Relaxed structures: Ni2Si

The amount of Al in Ni2Si was varied, by putting it in place of one Si atom in cells of 24 and 12 atoms. In each cell the atoms and the lattice relaxed.

Ni2Si (Pnma), relaxed in revTPSS (VASP):
{"group": "Pnma", "cell": {"a": 4.872, "b": 3.705, "c": 7.009}, "sites": [["Ni", "4c", 0.0445, 0.75, 0.7891], ["Ni", "4c", 0.1728, 0.75, 0.4394], ["Si", "4c", 0.2038, 0.75, 0.1121]]}

Al substituting for Si in Ni2Si (Pnma), 12.5% Al, relaxed in PBE (VASP):
24
Lattice="-4.9878 3.747 -0.0167 4.9878 3.747 0.0167 -0.0238 -3.747 -7.1213" pbc="T T T"
Ni -1.652 -0.936 -6.683
Ni 3.335 -0.937 -6.667
Si 1.031 -0.953 -6.312
Si 1.031 2.826 -6.312
Ni -0.228 -2.81 -5.666
Ni -0.239 0.937 -5.656
Ni -2.723 0.937 -5.1
Ni 2.267 0.937 -5.02
Si -1.505 -0.924 -4.356
Si -1.505 2.797 -4.356
Ni 0.801 -0.895 -4.017
Ni 0.801 2.769 -4.017
Ni -0.888 4.684 -3.162
Ni -0.876 0.937 -3.132
Al 1.479 4.684 -2.754
Si 1.426 0.937 -2.745
Ni -2.254 2.871 -2.062
Ni 2.733 2.75 -2.045
Ni 0.225 2.77 -1.456
Ni -4.763 2.85 -1.473
Si -1.114 0.937 -0.832
Si -0.98 4.684 -0.826
Ni -3.295 4.684 -0.455
Ni 1.618 4.684 -0.371

Al substituting for Si in Ni2Si (Pnma), 25% Al, relaxed in PBE (VASP):
12
Lattice="0 -3.7471 0 -4.9722 0 -0.0525 -0.0741 0 -7.1813" pbc="T T T"
Ni -1.677 -0.937 -6.723
Si -3.992 -0.937 -6.427
Ni -0.279 -2.81 -5.712
Ni -2.76 -2.81 -5.171
Si -1.614 -0.937 -4.364
Ni -4.267 -0.937 -4.146
Ni -0.921 -2.81 -3.191
Al -3.513 -2.81 -2.837
Ni -2.208 -0.937 -2.019
Ni -4.721 -0.937 -1.52
Si -1.022 -2.81 -0.848
Ni -3.304 -2.81 -0.444

Al substituting for Si in Ni2Si (Pnma), 25% Al, relaxed in revTPSS (VASP):
12
Lattice="0 -3.7036 0 -4.8716 0 -0.0549 -0.0769 0 -7.0967" pbc="T T T"
Ni -1.644 -0.926 -6.64
Si -3.947 -0.926 -6.37
Ni -0.294 -2.778 -5.611
Ni -2.723 -2.778 -5.142
Si -1.611 -0.926 -4.301
Ni -4.181 -0.926 -4.103
Ni -0.893 -2.778 -3.143
Al -3.413 -2.778 -2.82
Ni -2.154 -0.926 -1.969
Ni -4.615 -0.926 -1.542
Si -0.97 -2.778 -0.819
Ni -3.246 -2.778 -0.45
